Crystal record: Ti2Ru3IrAl2 (P4/mmm)

The starting structure is that of RuAl (Pm-3m), with 1/2 of the Al replaced by Ti and 1/4 of the Ru replaced by Ir in one ordered arrangement.

How was it computed?
We optimised the atoms and lattice with plane-wave r2SCAN in our DFT code, keeping the symmetry. For comparison we relaxed it with the hybrid HSE06 (our DFT code) and PBEsol (our DFT code).

Computing times, on virtual CPUs of a shared Intel Xeon server
Method | k-points | One run
r2SCAN (our DFT code) | 13×13×3 | 57 s on 1 CPU
PBEsol (our DFT code) | 13×13×3 | 35 s on 1 CPU
OFR2 (VASP) | 13×13×3 | not given
r2SCAN+SOC (our DFT code) | 13×13×3 | 2.8 min on 4 CPUs
HSE06 (our DFT code) | 11×11×3 | 50 s on 6 CPUs
HSE12s+SOC (our DFT code) | 11×11×3 | 2.7 min on 16 CPUs
One run is the wall time to compute the 8-atom cell from scratch, at fixed geometry with those k-points, plus any analysis of its bands, orbitals and charges, which differs between methods.

The resistivity is only the part that phonons cause in a perfect, ordered crystal, by the Boltzmann equation with harmonic phonons and no thermal expansion. In tests, half of 74 compounds measured 1.1 to 2 times r2SCAN's value, or 1.2 to 2.1 times PBEsol's, in part from their defects. A quarter measured more, carbides often several times as much, and a few about a third less than was computed. Spin-orbit coupling is left out, and can matter with Ir: in tests with Ta, W, Re, Ir and Pt, leaving it out put the resistivity 4 to 36% low. The mean over directions is the inverse of the mean conductivity, and is near a polycrystal's value. HSE06 tends to make a metal's bands too wide and its moments too large, so a GGA is often nearer to measurement.

Where are the atoms?
Tetragonal, P4/mmm (No. 123), with a = 3.030 Å, c = 12.088 Å
Al 2g (0, 0, 0.1252)
Ti 2g (0, 0, 0.3707)
Ru 2h (1/2, 1/2, 0.2482), 1d (1/2, 1/2, 1/2)
Ir 1c (1/2, 1/2, 0)

What does the calculation predict?
Formation energy (eV/atom): r2SCAN gives −0.910, HSE06 gives −1.070, PBEsol gives −0.811
Volume per atom (Å³): r2SCAN gives 13.87, HSE06 gives 13.73, PBEsol gives 13.70
Resistivity from phonons at 300 K (mean over directions), in μΩ cm: r2SCAN gives 7.5, PBEsol gives 8.0
Bulk modulus (GPa): PBEsol gives 235

It has no band gap in r2SCAN. It has none in HSE06 or HSE12s+SOC either.

What is known of its stability?
At 0 K, r2SCAN finds no imaginary vibration in a supercell of 256 atoms.